Relaxed structures: Ti6PtIn

Hydrostatic pressure was applied to Ti6PtIn. The atoms and the lattice relaxed at each pressure.

Ti6PtIn (Pm-3), relaxed in PBEsol (our DFT code):
{"group": "Pm-3", "cell": {"a": 5.073}, "sites": [["In", "1b", 0.5, 0.5, 0.5], ["Pt", "1a", 0, 0, 0], ["Ti", "6f", 0, 0.5, 0.2406]]}

Ti6PtIn (Pm-3), relaxed in optB88-vdW (VASP):
{"group": "Pm-3", "cell": {"a": 5.12}, "sites": [["In", "1b", 0.5, 0.5, 0.5], ["Pt", "1a", 0, 0, 0], ["Ti", "6f", 0, 0.5, 0.2408]]}

Ti6PtIn (Pm-3), relaxed in SCAN+rVV10 (VASP):
{"group": "Pm-3", "cell": {"a": 5.088}, "sites": [["In", "1b", 0.5, 0.5, 0.5], ["Pt", "1a", 0, 0, 0], ["Ti", "6f", 0, 0.5, 0.2387]]}

Ti6PtIn (Pm-3), relaxed in HSE06 (our DFT code):
{"group": "Pm-3", "cell": {"a": 5.113}, "sites": [["In", "1b", 0.5, 0.5, 0.5], ["Pt", "1a", 0, 0, 0], ["Ti", "6f", 0, 0.5, 0.2398]]}

Ti6PtIn (Pm-3), relaxed in rev-vdW-DF2 (CP2K):
{"group": "Pm-3", "cell": {"a": 5.111}, "sites": [["In", "1b", 0.5, 0.5, 0.5], ["Pt", "1a", 0, 0, 0], ["Ti", "6f", 0, 0.5, 0.2405]]}

Ti6PtIn (Pm-3), at 1.5 GPa, relaxed in r2SCAN (our DFT code):
{"group": "Pm-3", "cell": {"a": 5.103}, "sites": [["In", "1b", 0.5, 0.5, 0.5], ["Pt", "1a", 0, 0, 0], ["Ti", "6f", 0, 0.5, 0.2399]]}

Ti6PtIn (Pm-3), at 1.5 GPa, relaxed in PBEsol (our DFT code):
{"group": "Pm-3", "cell": {"a": 5.055}, "sites": [["In", "1b", 0.5, 0.5, 0.5], ["Pt", "1a", 0, 0, 0], ["Ti", "6f", 0, 0.5, 0.2406]]}

Ti6PtIn (Pm-3), at 1.5 GPa, relaxed in optB88-vdW (VASP):
{"group": "Pm-3", "cell": {"a": 5.101}, "sites": [["In", "1b", 0.5, 0.5, 0.5], ["Pt", "1a", 0, 0, 0], ["Ti", "6f", 0, 0.5, 0.2409]]}

Ti6PtIn (Pm-3), at 1.5 GPa, relaxed in SCAN+rVV10 (VASP):
{"group": "Pm-3", "cell": {"a": 5.072}, "sites": [["In", "1b", 0.5, 0.5, 0.5], ["Pt", "1a", 0, 0, 0], ["Ti", "6f", 0, 0.5, 0.239]]}

Ti6PtIn (Pm-3), at 1.5 GPa, relaxed in HSE06 (our DFT code):
{"group": "Pm-3", "cell": {"a": 5.096}, "sites": [["In", "1b", 0.5, 0.5, 0.5], ["Pt", "1a", 0, 0, 0], ["Ti", "6f", 0, 0.5, 0.2397]]}

Ti6PtIn (Pm-3), at 1.5 GPa, relaxed in rev-vdW-DF2 (CP2K):
{"group": "Pm-3", "cell": {"a": 5.093}, "sites": [["In", "1b", 0.5, 0.5, 0.5], ["Pt", "1a", 0, 0, 0], ["Ti", "6f", 0, 0.5, 0.2405]]}

Ti6PtIn (Pm-3), at 3 GPa, relaxed in r2SCAN (our DFT code):
{"group": "Pm-3", "cell": {"a": 5.086}, "sites": [["In", "1b", 0.5, 0.5, 0.5], ["Pt", "1a", 0, 0, 0], ["Ti", "6f", 0, 0.5, 0.2399]]}

Ti6PtIn (Pm-3), at 3 GPa, relaxed in PBEsol (our DFT code):
{"group": "Pm-3", "cell": {"a": 5.039}, "sites": [["In", "1b", 0.5, 0.5, 0.5], ["Pt", "1a", 0, 0, 0], ["Ti", "6f", 0, 0.5, 0.2407]]}

Ti6PtIn (Pm-3), at 3 GPa, relaxed in optB88-vdW (VASP):
{"group": "Pm-3", "cell": {"a": 5.083}, "sites": [["In", "1b", 0.5, 0.5, 0.5], ["Pt", "1a", 0, 0, 0], ["Ti", "6f", 0, 0.5, 0.2409]]}

Ti6PtIn (Pm-3), at 3 GPa, relaxed in SCAN+rVV10 (VASP):
{"group": "Pm-3", "cell": {"a": 5.055}, "sites": [["In", "1b", 0.5, 0.5, 0.5], ["Pt", "1a", 0, 0, 0], ["Ti", "6f", 0, 0.5, 0.2394]]}

Ti6PtIn (Pm-3), at 3 GPa, relaxed in HSE06 (our DFT code):
{"group": "Pm-3", "cell": {"a": 5.079}, "sites": [["In", "1b", 0.5, 0.5, 0.5], ["Pt", "1a", 0, 0, 0], ["Ti", "6f", 0, 0.5, 0.2397]]}

Ti6PtIn (Pm-3), at 3 GPa, relaxed in rev-vdW-DF2 (CP2K):
{"group": "Pm-3", "cell": {"a": 5.076}, "sites": [["In", "1b", 0.5, 0.5, 0.5], ["Pt", "1a", 0, 0, 0], ["Ti", "6f", 0, 0.5, 0.2406]]}

Ti6PtIn (Pm-3), at 6 GPa, relaxed in r2SCAN (our DFT code):
{"group": "Pm-3", "cell": {"a": 5.053}, "sites": [["In", "1b", 0.5, 0.5, 0.5], ["Pt", "1a", 0, 0, 0], ["Ti", "6f", 0, 0.5, 0.2399]]}

Ti6PtIn (Pm-3), at 6 GPa, relaxed in PBEsol (our DFT code):
{"group": "Pm-3", "cell": {"a": 5.007}, "sites": [["In", "1b", 0.5, 0.5, 0.5], ["Pt", "1a", 0, 0, 0], ["Ti", "6f", 0, 0.5, 0.2407]]}

Ti6PtIn (Pm-3), at 6 GPa, relaxed in optB88-vdW (VASP):
{"group": "Pm-3", "cell": {"a": 5.05}, "sites": [["In", "1b", 0.5, 0.5, 0.5], ["Pt", "1a", 0, 0, 0], ["Ti", "6f", 0, 0.5, 0.241]]}

Ti6PtIn (Pm-3), at 6 GPa, relaxed in SCAN+rVV10 (VASP):
{"group": "Pm-3", "cell": {"a": 5.026}, "sites": [["In", "1b", 0.5, 0.5, 0.5], ["Pt", "1a", 0, 0, 0], ["Ti", "6f", 0, 0.5, 0.2397]]}

Ti6PtIn (Pm-3), at 6 GPa, relaxed in HSE06 (our DFT code):
{"group": "Pm-3", "cell": {"a": 5.048}, "sites": [["In", "1b", 0.5, 0.5, 0.5], ["Pt", "1a", 0, 0, 0], ["Ti", "6f", 0, 0.5, 0.2396]]}

Ti6PtIn (Pm-3), at 6 GPa, relaxed in rev-vdW-DF2 (CP2K):
{"group": "Pm-3", "cell": {"a": 5.043}, "sites": [["In", "1b", 0.5, 0.5, 0.5], ["Pt", "1a", 0, 0, 0], ["Ti", "6f", 0, 0.5, 0.2407]]}
